Magnetic moments of GdTeF (Pnma)

The starting structure is that of HoSeF (Pnma), with Ho replaced by Gd, and Se replaced by Te.

Method
VASP relaxed the atoms and the lattice in PBE+U, with PBE PAW potentials (F, Te, Gd), a 520 eV cutoff, Gaussian smearing of 0.05 eV, U = 6 eV on Gd f and 2×5×3 k-points along the computed cell's own vectors. The spins are collinear and spin–orbit coupling is left out, so no moment has an orbital part. An atom's moment is the part within a sphere round it, so the atoms' moments needn't add up to the cell's. In a test, a search of spin orders like the one below ended with antiparallel spins for three in four known antiferromagnets, and with parallel ones for seven in eight ferromagnets.

Computing times, on virtual CPUs of a shared server
Method | k-points | Work | Runs | Total CPU time
PBE+U (VASP) | 2×5×3 | 1 cell of 12 atoms, relaxed | 7 | 11 h
A total includes any relaxation, mostly from another method's geometry, and further runs for band edges, spin states, other properties or references, whose cells and meshes can differ.

The PBE+U formation energy is against the pure elements, each relaxed by the same method. It includes the fitted corrections of Wang et al. (2021) that the Materials Project uses: −0.462 eV for each F and −0.422 eV for each Te. In a test on known compounds, such values lay typically 0.05 eV per atom from measured enthalpies, and over 0.18 in one case of ten. It doesn't show whether the crystal is stable against other compounds.

Structure
The crystal is orthorhombic (Pnma). Its 12-atom cell in fractional coordinates:
a, b, c = 10.891, 4.293, 6.777 Å; α, β, γ = 90°, 90°, 90°
F 0.5286 0.25 0.9093
F 0.0286 0.25 0.5907
F 0.4714 0.75 0.0907
F 0.9714 0.75 0.4093
Te 0.6687 0.25 0.4691
Te 0.1687 0.25 0.0309
Te 0.3313 0.75 0.5309
Te 0.8313 0.75 0.9691
Gd 0.9292 0.25 0.2764
Gd 0.4292 0.25 0.2236
Gd 0.0708 0.75 0.7236
Gd 0.5708 0.75 0.7764

Spin moments in μB, in the same order of atoms:
PBE+U: 0.00 0.00 0.00 0.00 0.00 0.00 0.00 0.00 6.87 6.87 −6.87 −6.87

Results
Property | Method and value
Net spin moment of the 12-atom cell | PBE+U gives 0.00 μB
Formation energy | PBE+U gives −2.857 eV/atom
Volume | PBE+U gives 26.41 Å³ per atom

In PBE+U the state given has antiparallel spins that cancel, and a gap at the computed k-points. Its spins started with sizes of 7 μB on Gd. The crystal was first relaxed from a start with parallel spins, and two other patterns of signs were then tried at that geometry. The lower lay 1 meV per atom of Gd below the first state, so it was relaxed in its turn and is the one given. The first had parallel spins, with a net moment of 28.00 μB for this cell. So small a difference leaves the true order open. The relaxation kept the symmetry of the atoms and their starting spins. Any distortions of under 0.02 Å were then averaged out.